Relaxed structures: MgSc2ZrO

One point defect at a time was put into MgSc2ZrO: Sc vacancy; Zr vacancy. The perfect cell has 40 atoms. Its lattice was held, and the atoms relaxed.

MgSc2ZrO (P4/mmm), relaxed in r2SCAN+SOC:
{"group": "P4/mmm", "cell": {"a": 4.436, "c": 4.56}, "sites": [["Mg", "1a", 0, 0, 0], ["O", "1d", 0.5, 0.5, 0.5], ["Sc", "2e", 0, 0.5, 0.5], ["Zr", "1c", 0.5, 0.5, 0]]}

A neutral Sc vacancy in MgSc2ZrO (P4/mmm), 40-atom cell, relaxed in r2SCAN:
{"group": "C2/m", "cell": {"a": 9.117, "b": 17.744, "c": 9.975, "beta": 117.19}, "sites": [["Mg", "4h", 0, 0.1252, 0.5], ["Mg", "4h", 0, 0.3748, 0.5], ["Mg", "8j", 0.2476, 0.3753, 0], ["O", "4i", 0.1232, 0.5, 0.2465], ["O", "4i", 0.1309, 0, 0.2619], ["O", "8j", 0.1249, 0.248, 0.2497], ["Sc", "2b", 0, 0.5, 0], ["Sc", "4f", 0.25, 0.25, 0.5], ["Sc", "4g", 0, 0.2503, 0], ["Sc", "4i", 0.2476, 0.5, 0.4951], ["Sc", "8j", 0.1201, 0.122, 0.2403], ["Sc", "8j", 0.1253, 0.3752, 0.2506], ["Zr", "4i", 0.1248, 0.5, 0.7501], ["Zr", "4i", 0.1254, 0, 0.7503], ["Zr", "8j", 0.1261, 0.25, 0.7524]]}

A neutral Sc vacancy in MgSc2ZrO (P4/mmm), 40-atom cell, relaxed in PBEsol:
{"group": "C2/m", "cell": {"a": 9.002, "b": 17.618, "c": 9.894, "beta": 117.06}, "sites": [["Mg", "4h", 0, 0.1251, 0.5], ["Mg", "4h", 0, 0.3749, 0.5], ["Mg", "8j", 0.2484, 0.1245, 0], ["O", "4i", 0.1234, 0, 0.2469], ["O", "4i", 0.1296, 0.5, 0.2591], ["O", "8j", 0.1247, 0.2517, 0.2495], ["Sc", "2a", 0, 0, 0], ["Sc", "4f", 0.25, 0.25, 0.5], ["Sc", "4g", 0, 0.2498, 0], ["Sc", "4i", 0.2477, 0, 0.4953], ["Sc", "8j", 0.121, 0.3776, 0.242], ["Sc", "8j", 0.1251, 0.1248, 0.2502], ["Zr", "4i", 0.1249, 0.5, 0.7505], ["Zr", "4i", 0.1257, 0, 0.7508], ["Zr", "8j", 0.1262, 0.25, 0.7524]]}

A neutral Sc vacancy in MgSc2ZrO (P4/mmm), 40-atom cell, relaxed in r2SCAN+SOC:
{"group": "C2/m", "cell": {"a": 9.12, "b": 17.743, "c": 9.975, "beta": 117.2}, "sites": [["Mg", "4h", 0, 0.1252, 0.5], ["Mg", "4h", 0, 0.3748, 0.5], ["Mg", "8j", 0.2475, 0.1247, 0], ["O", "4i", 0.1232, 0, 0.2465], ["O", "4i", 0.1309, 0.5, 0.2619], ["O", "8j", 0.1249, 0.252, 0.2497], ["Sc", "2a", 0, 0, 0], ["Sc", "4f", 0.25, 0.25, 0.5], ["Sc", "4g", 0, 0.2497, 0], ["Sc", "4i", 0.2476, 0, 0.4951], ["Sc", "8j", 0.1201, 0.378, 0.2402], ["Sc", "8j", 0.1253, 0.1248, 0.2505], ["Zr", "4i", 0.1248, 0, 0.7501], ["Zr", "4i", 0.1254, 0.5, 0.7503], ["Zr", "8j", 0.1261, 0.25, 0.7524]]}

A neutral Zr vacancy in MgSc2ZrO (P4/mmm), 40-atom cell, relaxed in r2SCAN:
{"group": "C2/m", "cell": {"a": 9.117, "b": 17.744, "c": 9.975, "beta": 117.19}, "sites": [["Mg", "8j", 0.1248, 0.3752, 0.7495], ["Mg", "8j", 0.1258, 0.1258, 0.7516], ["O", "2a", 0, 0, 0], ["O", "2b", 0, 0.5, 0], ["O", "4f", 0.25, 0.25, 0.5], ["O", "4g", 0, 0.25, 0], ["O", "4i", 0.2484, 0.5, 0.4999], ["Sc", "4g", 0, 0.1244, 0], ["Sc", "4g", 0, 0.3755, 0], ["Sc", "4i", 0.1224, 0, 0.2526], ["Sc", "4i", 0.1299, 0.5, 0.2525], ["Sc", "8j", 0.1255, 0.2499, 0.2511], ["Sc", "8j", 0.2461, 0.1237, 0.5], ["Zr", "2d", 0, 0.5, 0.5], ["Zr", "4e", 0.25, 0.25, 0], ["Zr", "4h", 0, 0.251, 0.5], ["Zr", "4i", 0.2489, 0.5, 0.9981]]}

A neutral Zr vacancy in MgSc2ZrO (P4/mmm), 40-atom cell, relaxed in PBEsol:
{"group": "C2/m", "cell": {"a": 9.002, "b": 17.618, "c": 9.894, "beta": 117.06}, "sites": [["Mg", "8j", 0.1247, 0.3753, 0.7494], ["Mg", "8j", 0.1256, 0.1256, 0.7512], ["O", "2a", 0, 0, 0], ["O", "2b", 0, 0.5, 0], ["O", "4f", 0.25, 0.25, 0.5], ["O", "4g", 0, 0.25, 0], ["O", "4i", 0.249, 0, 0.5], ["Sc", "4g", 0, 0.1245, 0], ["Sc", "4g", 0, 0.3756, 0], ["Sc", "4i", 0.1232, 0, 0.2529], ["Sc", "4i", 0.1299, 0.5, 0.253], ["Sc", "8j", 0.1256, 0.2501, 0.2511], ["Sc", "8j", 0.2466, 0.1235, 0.5], ["Zr", "2d", 0, 0.5, 0.5], ["Zr", "4e", 0.25, 0.25, 0], ["Zr", "4h", 0, 0.251, 0.5], ["Zr", "4i", 0.2491, 0.5, 0.998]]}

A neutral Zr vacancy in MgSc2ZrO (P4/mmm), 40-atom cell, relaxed in r2SCAN+SOC:
{"group": "C2/m", "cell": {"a": 9.12, "b": 17.743, "c": 9.975, "beta": 117.2}, "sites": [["Mg", "8j", 0.1248, 0.3752, 0.2495], ["Mg", "8j", 0.1258, 0.1258, 0.2516], ["O", "2c", 0, 0, 0.5], ["O", "2d", 0, 0.5, 0.5], ["O", "4e", 0.25, 0.25, 0], ["O", "4h", 0, 0.25, 0.5], ["O", "4i", 0.2483, 0.5, 0.9999], ["Sc", "4h", 0, 0.1245, 0.5], ["Sc", "4h", 0, 0.3755, 0.5], ["Sc", "4i", 0.1223, 0, 0.7525], ["Sc", "4i", 0.13, 0.5, 0.7525], ["Sc", "8j", 0.1255, 0.2499, 0.7511], ["Sc", "8j", 0.2459, 0.1237, 0], ["Zr", "2b", 0, 0.5, 0], ["Zr", "4f", 0.25, 0.25, 0.5], ["Zr", "4g", 0, 0.251, 0], ["Zr", "4i", 0.2489, 0.5, 0.4979]]}
